Relaxed structures: Ga5AlP3As3

One point defect at a time was put into Ga5AlP3As3: As vacancy (site 1 of 3); As vacancy (site 2 of 3); H interstitial. The perfect cell has 36 atoms. Its lattice was held, and the atoms relaxed.

A neutral As vacancy (site 1 of 3) in Ga5AlP3As3 (P3m1), 36-atom cell, spin-polarized, relaxed in r2SCAN:
{"group": "P31m", "cell": {"a": 6.814, "c": 19.277}, "sites": [["Al", "1a", 0, 0, 0.496], ["Al", "2b", "1/3", "2/3", 0.4967], ["As", "2b", "1/3", "2/3", 0.1345], ["As", "3c", 0, 0.3392, 0.9614], ["As", "3c", 0, 0.6666, 0.7887], ["Ga", "1a", 0, 0, 0.9937], ["Ga", "2b", "1/3", "2/3", 0.0096], ["Ga", "3c", 0, 0.3328, 0.8329], ["Ga", "3c", 0, 0.3334, 0.333], ["Ga", "3c", 0, 0.6667, 0.6602], ["Ga", "3c", 0, 0.7174, 0.1689], ["P", "1a", 0, 0, 0.6205], ["P", "2b", "1/3", "2/3", 0.6209], ["P", "3c", 0, 0.3346, 0.4575], ["P", "3c", 0, 0.6706, 0.2931]]}

A neutral As vacancy (site 1 of 3) in Ga5AlP3As3 (P3m1), 36-atom cell, spin-polarized, relaxed in PBEsol:
{"group": "P31m", "cell": {"a": 6.802, "c": 19.233}, "sites": [["Al", "1a", 0, 0, 0.5044], ["Al", "2b", "1/3", "2/3", 0.5037], ["As", "2b", "1/3", "2/3", 0.8687], ["As", "3c", 0, 0.328, 0.0363], ["As", "3c", 0, 0.6639, 0.2102], ["Ga", "1a", 0, 0, 0.9829], ["Ga", "2b", "1/3", "2/3", 0.9944], ["Ga", "3c", 0, 0.3284, 0.165], ["Ga", "3c", 0, 0.3335, 0.6687], ["Ga", "3c", 0, 0.6661, 0.339], ["Ga", "3c", 0, 0.7103, 0.8342], ["P", "1a", 0, 0, 0.3793], ["P", "2b", "1/3", "2/3", 0.3792], ["P", "3c", 0, 0.3347, 0.544], ["P", "3c", 0, 0.6716, 0.7094]]}

A neutral As vacancy (site 2 of 3) in Ga5AlP3As3 (P3m1), 36-atom cell, spin-polarized, relaxed in r2SCAN:
{"group": "P31m", "cell": {"a": 6.814, "c": 19.277}, "sites": [["Al", "3c", 0, 0.3323, 0.4996], ["As", "2b", "1/3", "2/3", 0.792], ["As", "3c", 0, 0.3346, 0.1281], ["As", "3c", 0, 0.6696, 0.9549], ["Ga", "1a", 0, 0, 0.172], ["Ga", "1a", 0, 0, 0.6541], ["Ga", "2b", "1/3", "2/3", 0.1729], ["Ga", "2b", "1/3", "2/3", 0.6666], ["Ga", "3c", 0, 0.3327, 0.9998], ["Ga", "3c", 0, 0.6665, 0.3359], ["Ga", "3c", 0, 0.7172, 0.8259], ["P", "1a", 0, 0, 0.296], ["P", "2b", "1/3", "2/3", 0.2963], ["P", "3c", 0, 0.3353, 0.624], ["P", "3c", 0, 0.6661, 0.4602]]}

A neutral As vacancy (site 2 of 3) in Ga5AlP3As3 (P3m1), 36-atom cell, spin-polarized, relaxed in PBEsol:
{"group": "P31m", "cell": {"a": 6.802, "c": 19.233}, "sites": [["Al", "3c", 0, 0.3314, 0.4996], ["As", "2b", "1/3", "2/3", 0.2076], ["As", "3c", 0, 0.3349, 0.8724], ["As", "3c", 0, 0.6696, 0.0466], ["Ga", "1a", 0, 0, 0.3415], ["Ga", "1a", 0, 0, 0.828], ["Ga", "2b", "1/3", "2/3", 0.3335], ["Ga", "2b", "1/3", "2/3", 0.827], ["Ga", "3c", 0, 0.3321, 0.0008], ["Ga", "3c", 0, 0.6665, 0.6638], ["Ga", "3c", 0, 0.7225, 0.1759], ["P", "1a", 0, 0, 0.7039], ["P", "2b", "1/3", "2/3", 0.7035], ["P", "3c", 0, 0.3346, 0.3751], ["P", "3c", 0, 0.6655, 0.5394]]}

A neutral H interstitial in Ga5AlP3As3 (P3m1), 36-atom cell, relaxed in r2SCAN:
{"group": "P31m", "cell": {"a": 6.814, "c": 19.277}, "sites": [["Al", "3c", 0, 0.3315, 0.5017], ["As", "1a", 0, 0, 0.7876], ["As", "2b", "1/3", "2/3", 0.7882], ["As", "3c", 0, 0.3432, 0.1266], ["As", "3c", 0, 0.67, 0.9572], ["Ga", "1a", 0, 0, 0.1508], ["Ga", "1a", 0, 0, 0.6619], ["Ga", "2b", "1/3", "2/3", 0.1753], ["Ga", "2b", "1/3", "2/3", 0.6617], ["Ga", "3c", 0, 0.338, 0.9998], ["Ga", "3c", 0, 0.6569, 0.3418], ["Ga", "3c", 0, 0.6676, 0.8307], ["H", "1a", 0, 0, 0.2427], ["P", "1a", 0, 0, 0.3204], ["P", "2b", "1/3", "2/3", 0.2982], ["P", "3c", 0, 0.3326, 0.6238], ["P", "3c", 0, 0.6632, 0.4637]]}

A neutral H interstitial in Ga5AlP3As3 (P3m1), 36-atom cell, relaxed in PBEsol:
{"group": "P31m", "cell": {"a": 6.802, "c": 19.233}, "sites": [["Al", "3c", 0, 0.3321, 0.4988], ["As", "1a", 0, 0, 0.2125], ["As", "2b", "1/3", "2/3", 0.212], ["As", "3c", 0, 0.3457, 0.8721], ["As", "3c", 0, 0.6703, 0.0423], ["Ga", "1a", 0, 0, 0.3389], ["Ga", "1a", 0, 0, 0.8552], ["Ga", "2b", "1/3", "2/3", 0.3389], ["Ga", "2b", "1/3", "2/3", 0.8226], ["Ga", "3c", 0, 0.3383, 0.9995], ["Ga", "3c", 0, 0.6567, 0.6581], ["Ga", "3c", 0, 0.6675, 0.1692], ["H", "1a", 0, 0, 0.7585], ["P", "1a", 0, 0, 0.6824], ["P", "2b", "1/3", "2/3", 0.7002], ["P", "3c", 0, 0.3329, 0.3765], ["P", "3c", 0, 0.6644, 0.5365]]}
